Relaxed structures: BN

Films of BN with (11-20) faces were cut to different thicknesses. Each has the bulk's composition, and bare surfaces. The in-plane lattice was held at the bulk's, and all atoms relaxed.

The (11-20) surface of BN (P63mc), 3.8 Å film, relaxed in PBE (VASP):
12
Lattice="4.2253 0 0 0 4.4257 0 0 0 15.5552" pbc="T T F"
N 2.711 0.694 6.51
N 0.599 3.732 6.51
B 4.114 0.568 6.675
B 2.001 3.858 6.675
N 0.539 1.486 7.778
B 2.12 1.483 7.778
B 0.007 2.943 7.778
N 2.652 2.939 7.778
B 4.114 0.568 8.88
B 2.001 3.858 8.88
N 2.711 0.694 9.046
N 0.599 3.732 9.046

The (11-20) surface of BN (P63mc), 6.4 Å film, relaxed in PBE (VASP):
20
Lattice="4.2253 0 0 0 4.4257 0 0 0 18.1104" pbc="T T F"
N 2.711 0.684 6.539
N 0.599 3.742 6.539
B 4.113 0.573 6.711
B 2.001 3.853 6.711
N 0.531 1.489 7.743
B 2.111 1.481 7.727
N 2.644 2.936 7.743
B 4.223 2.945 7.727
N 2.63 0.748 9.055
B 4.21 0.733 9.055
N 0.517 3.677 9.055
B 2.098 3.693 9.055
N 0.531 1.489 10.367
B 2.111 1.481 10.383
N 2.644 2.936 10.367
B 4.223 2.945 10.383
B 4.113 0.573 11.399
B 2.001 3.853 11.399
N 2.711 0.684 11.572
N 0.599 3.742 11.572

The (11-20) surface of BN (P63mc), 8.9 Å film, relaxed in PBE (VASP):
28
Lattice="4.2253 0 0 0 4.4257 0 0 0 20.6656" pbc="T T F"
N 2.711 0.683 6.542
N 0.598 3.742 6.542
B 4.114 0.574 6.713
B 2.001 3.852 6.713
N 0.531 1.49 7.739
B 2.109 1.483 7.722
N 2.644 2.936 7.739
B 4.222 2.943 7.722
N 2.631 0.743 9.058
B 4.211 0.733 9.064
N 0.519 3.683 9.058
B 2.098 3.692 9.064
N 0.521 1.477 10.333
B 2.105 1.473 10.333
N 2.633 2.949 10.333
B 4.217 2.953 10.333
N 2.631 0.743 11.608
B 4.211 0.733 11.601
N 0.519 3.683 11.608
B 2.098 3.692 11.601
N 0.531 1.49 12.926
B 2.109 1.483 12.943
N 2.644 2.936 12.926
B 4.222 2.943 12.943
B 4.114 0.574 13.953
B 2.001 3.852 13.953
N 2.711 0.683 14.124
N 0.598 3.742 14.124

The (11-20) surface of BN (P63mc), 11.5 Å film, relaxed in PBE (VASP):
36
Lattice="4.2253 0 0 0 4.4257 0 0 0 23.2209" pbc="T T F"
N 2.71 0.683 6.542
N 0.598 3.742 6.542
B 4.113 0.574 6.712
B 2.001 3.852 6.712
N 0.531 1.49 7.738
B 2.109 1.483 7.722
N 2.643 2.936 7.738
B 4.221 2.943 7.722
N 2.631 0.742 9.059
B 4.211 0.734 9.064
N 0.519 3.684 9.059
B 2.099 3.692 9.064
N 0.52 1.476 10.33
B 2.103 1.474 10.33
N 2.633 2.95 10.33
B 4.216 2.952 10.33
N 2.632 0.738 11.61
B 4.213 0.736 11.61
N 0.519 3.688 11.61
B 2.101 3.69 11.61
N 0.52 1.476 12.891
B 2.103 1.474 12.891
N 2.633 2.95 12.891
B 4.216 2.952 12.891
N 2.631 0.742 14.162
B 4.211 0.734 14.156
N 0.519 3.684 14.162
B 2.099 3.692 14.156
N 0.531 1.49 15.482
B 2.109 1.483 15.499
N 2.643 2.936 15.482
B 4.221 2.943 15.499
B 4.113 0.574 16.509
B 2.001 3.852 16.509
N 2.71 0.683 16.679
N 0.598 3.742 16.679
